Magnetic moments of La12Co6In (Im-3)

The starting structure is Materials Project mp-1212111.

Method
VASP relaxed the atoms and the lattice in PBE, with PBE PAW potentials (Co, In_d, La), a 520 eV cutoff, Gaussian smearing of 0.1 eV and 4×4×4 k-points along the computed cell's own vectors. The spins are collinear and spin–orbit coupling is left out, so no moment has an orbital part. An atom's moment is the part within a sphere round it, so the atoms' moments needn't add up to the cell's.

Computing times, on virtual CPUs of a shared server
Method | k-points | Work | Runs | Total CPU time
PBE (VASP) | 4×4×4 | 1 cell of 19 atoms, relaxed | 4 | 9 h
A total includes any relaxation, mostly from another method's geometry, and further runs for band edges, spin states, other properties or references, whose cells and meshes can differ.

The PBE formation energy is against the pure elements, each relaxed by the same method, and has no fitted corrections. In a test on known compounds, such values lay typically 0.05 eV per atom from measured enthalpies, and over 0.18 in one case of ten. It doesn't show whether the crystal is stable against other compounds.

Structure
The crystal is cubic (Im-3). Its 19-atom cell in fractional coordinates:
a, b, c = 8.808, 8.808, 8.808 Å; α, β, γ = 109.47°, 109.47°, 109.47°
Co 0.884 0.384 0.5
Co 0.116 0.616 0.5
Co 0.384 0.5 0.884
Co 0.616 0.5 0.116
Co 0.5 0.884 0.384
Co 0.5 0.116 0.616
In 0 0 0
La 0.8095 0.6887 0.4981
La 0.1905 0.3113 0.5019
La 0.1905 0.6887 0.8792
La 0.8095 0.3113 0.1208
La 0.6887 0.4981 0.8095
La 0.3113 0.5019 0.1905
La 0.6887 0.8792 0.1905
La 0.3113 0.1208 0.8095
La 0.4981 0.8095 0.6887
La 0.5019 0.1905 0.3113
La 0.1208 0.8095 0.3113
La 0.8792 0.1905 0.6887

Spin moments in μB, in the same order of atoms:
PBE: 0.00 0.00 0.00 0.00 0.00 0.00 0.00 0.00 0.00 0.00 0.00 0.00 0.00 0.00 0.00 0.00 0.00 0.00 0.00

Results
Property | Method and value
Net spin moment of the 19-atom cell | PBE gives 0.00 μB
Formation energy | PBE gives −0.172 eV/atom
Volume | PBE gives 27.69 Å³ per atom

In PBE the state given has no atom with a moment of 0.1 μB or more, and no gap or one of under 0.1 eV. Its spins started with sizes of 2.5 μB on Co. The crystal was first relaxed from a start with parallel spins, and two other patterns of signs were then tried at that geometry. Both ended with much the same moments as the first. An order that wasn't tried may lie lower. The relaxation kept the symmetry of the atoms and their starting spins. Any distortions of under 0.02 Å were then averaged out.